Relaxed structures: NbPd2Al3

Films of NbPd2Al3 with (101) faces were cut to different thicknesses. Each has the bulk's composition, and bare surfaces. Indices refer to the conventional cell of the ordered crystal (P4/mmm). The in-plane lattice was held at the bulk's, and all atoms relaxed.

NbPd2Al3 (P4/mmm), relaxed in PBEsol:
{"group": "P4/mmm", "cell": {"a": 2.936, "c": 10.331}, "sites": [["Al", "1d", 0.5, 0.5, 0.5], ["Al", "2h", 0.5, 0.5, 0.1896], ["Nb", "1a", 0, 0, 0], ["Pd", "2g", 0, 0, 0.3429]]}

The (101) surface of NbPd2Al3 (P4/mmm), 5.6 Å film, relaxed in r2SCAN:
12
Lattice="10.6903 0 0 0 2.9612 0 0 0 17.7607" pbc="T T F"
Al 1.203 1.481 6.504
Pd 6.702 0 6.724
Al 4.808 1.481 7.547
Nb 9.787 0 7.555
Pd 2.741 0 7.944
Al 7.512 1.481 8.53
Al 0.782 1.481 9.231
Pd 5.553 0 9.817
Nb 9.197 0 10.206
Al 3.486 1.481 10.213
Pd 1.592 0 11.037
Al 7.091 1.481 11.256

The (101) surface of NbPd2Al3 (P4/mmm), 5.6 Å film, relaxed in PBEsol:
12
Lattice="10.7401 0 0 0 2.9357 0 0 0 17.7607" pbc="T T F"
Al 1.186 1.468 6.499
Pd 6.747 0 6.751
Nb 9.822 0 7.56
Al 4.839 1.468 7.554
Pd 2.754 0 7.931
Al 7.557 1.468 8.554
Al 0.775 1.468 9.206
Pd 5.578 0 9.83
Nb 9.25 0 10.201
Al 3.493 1.468 10.206
Pd 1.586 0 11.01
Al 7.146 1.468 11.262

The (101) surface of NbPd2Al3 (P4/mmm), 8.5 Å film, relaxed in r2SCAN:
18
Lattice="10.6903 0 0 0 2.9612 0 0 0 20.5846" pbc="T T F"
Pd 6.601 0 6.565
Al 1.301 1.481 6.676
Al 4.704 1.481 7.322
Nb 9.882 0 7.623
Pd 2.768 0 8.18
Al 7.587 1.481 8.32
Pd 5.646 0 9.402
Al 0.764 1.481 9.401
Nb 9.093 0 10.292
Al 3.748 1.481 10.292
Pd 1.849 0 11.182
Al 6.731 1.481 11.184
Al 10.598 1.481 12.265
Pd 4.727 0 12.404
Nb 8.303 0 12.961
Al 2.791 1.481 13.262
Al 6.194 1.481 13.909
Pd 0.894 0 14.02

The (101) surface of NbPd2Al3 (P4/mmm), 8.5 Å film, relaxed in PBEsol:
18
Lattice="10.7401 0 0 0 2.9357 0 0 0 20.5846" pbc="T T F"
Pd 6.635 0 6.596
Al 1.285 1.468 6.7
Al 4.722 1.468 7.325
Nb 9.906 0 7.646
Pd 2.785 0 8.2
Al 7.617 1.468 8.35
Pd 5.663 0 9.413
Al 0.75 1.468 9.403
Nb 9.135 0 10.292
Al 3.765 1.468 10.292
Pd 1.867 0 11.171
Al 6.78 1.468 11.181
Al 10.653 1.468 12.235
Pd 4.745 0 12.385
Nb 8.364 0 12.938
Al 2.808 1.468 13.26
Al 6.245 1.468 13.885
Pd 0.894 0 13.988

The (101) surface of NbPd2Al3 (P4/mmm), 11.3 Å film, relaxed in r2SCAN:
24
Lattice="10.6903 0 0 0 2.9612 0 0 0 23.4085" pbc="T T F"
Pd 6.616 0 6.515
Al 1.318 1.481 6.649
Al 4.741 1.481 7.28
Nb 9.929 0 7.634
Pd 2.784 0 8.136
Al 7.617 1.481 8.263
Pd 5.713 0 9.367
Al 0.804 1.481 9.417
Al 3.734 1.481 10.165
Nb 9.106 0 10.272
Al 6.783 1.481 11.181
Pd 1.884 0 11.263
Pd 4.812 0 12.145
Al 10.603 1.481 12.227
Nb 8.281 0 13.136
Al 2.962 1.481 13.243
Pd 0.983 0 14.042
Al 5.893 1.481 13.992
Al 9.77 1.481 15.146
Pd 3.912 0 15.273
Nb 7.457 0 15.774
Al 1.955 1.481 16.128
Al 5.378 1.481 16.76
Pd 0.08 0 16.894

The (101) surface of NbPd2Al3 (P4/mmm), 11.3 Å film, relaxed in PBEsol:
24
Lattice="10.7401 0 0 0 2.9357 0 0 0 23.4085" pbc="T T F"
Pd 6.62 0 6.563
Al 1.277 1.468 6.673
Al 4.73 1.468 7.297
Nb 9.946 0 7.676
Pd 2.767 0 8.158
Al 7.642 1.468 8.297
Pd 5.726 0 9.385
Al 0.78 1.468 9.44
Al 3.741 1.468 10.164
Nb 9.126 0 10.293
Al 6.814 1.468 11.196
Pd 1.907 0 11.271
Pd 4.821 0 12.138
Al 10.653 1.468 12.212
Nb 8.342 0 13.116
Al 2.987 1.468 13.244
Pd 1.001 0 14.024
Al 5.948 1.468 13.969
Al 9.825 1.468 15.112
Pd 3.96 0 15.25
Nb 7.521 0 15.733
Al 1.998 1.468 16.111
Al 5.451 1.468 16.735
Pd 0.108 0 16.846

The (101) surface of NbPd2Al3 (P4/mmm), 14.1 Å film, relaxed in r2SCAN:
30
Lattice="10.6903 0 0 0 2.9612 0 0 0 26.2325" pbc="T T F"
Pd 6.655 0 6.534
Al 1.318 1.481 6.623
Al 4.76 1.481 7.262
Nb 9.928 0 7.626
Pd 2.8 0 8.101
Al 7.631 1.481 8.297
Pd 5.693 0 9.361
Al 0.822 1.481 9.384
Al 3.715 1.481 10.159
Nb 9.147 0 10.279
Al 6.821 1.481 11.153
Pd 1.821 0 11.258
Pd 4.853 0 12.119
Al 10.6 1.481 12.273
Nb 8.294 0 13.116
Al 2.949 1.481 13.116
Al 5.987 1.481 13.959
Pd 1.045 0 14.114
Pd 4.077 0 14.974
Al 9.767 1.481 15.08
Nb 7.44 0 15.954
Al 2.182 1.481 16.073
Al 5.076 1.481 16.848
Pd 0.204 0 16.872
Al 8.957 1.481 17.935
Pd 3.097 0 18.131
Nb 6.66 0 18.606
Al 1.138 1.481 18.971
Al 4.579 1.481 19.61
Pd 9.933 0 19.698

The (101) surface of NbPd2Al3 (P4/mmm), 14.1 Å film, relaxed in PBEsol:
30
Lattice="10.7401 0 0 0 2.9357 0 0 0 26.2325" pbc="T T F"
Pd 6.682 0 6.597
Al 1.277 1.468 6.651
Al 4.763 1.468 7.279
Nb 9.942 0 7.672
Pd 2.794 0 8.123
Al 7.655 1.468 8.357
Pd 5.684 0 9.386
Al 0.799 1.468 9.402
Al 3.702 1.468 10.168
Nb 9.185 0 10.309
Al 6.854 1.468 11.165
Pd 1.809 0 11.273
Pd 4.859 0 12.113
Al 10.635 1.468 12.288
Nb 8.332 0 13.116
Al 2.962 1.468 13.116
Al 6.03 1.468 13.945
Pd 1.066 0 14.12
Pd 4.116 0 14.959
Al 9.811 1.468 15.068
Nb 7.48 0 15.923
Al 2.223 1.468 16.065
Pd 0.241 0 16.846
Al 5.126 1.468 16.831
Al 9.01 1.468 17.876
Pd 3.131 0 18.11
Nb 6.723 0 18.561
Al 1.162 1.468 18.953
Pd 9.983 0 19.635
Al 4.648 1.468 19.582
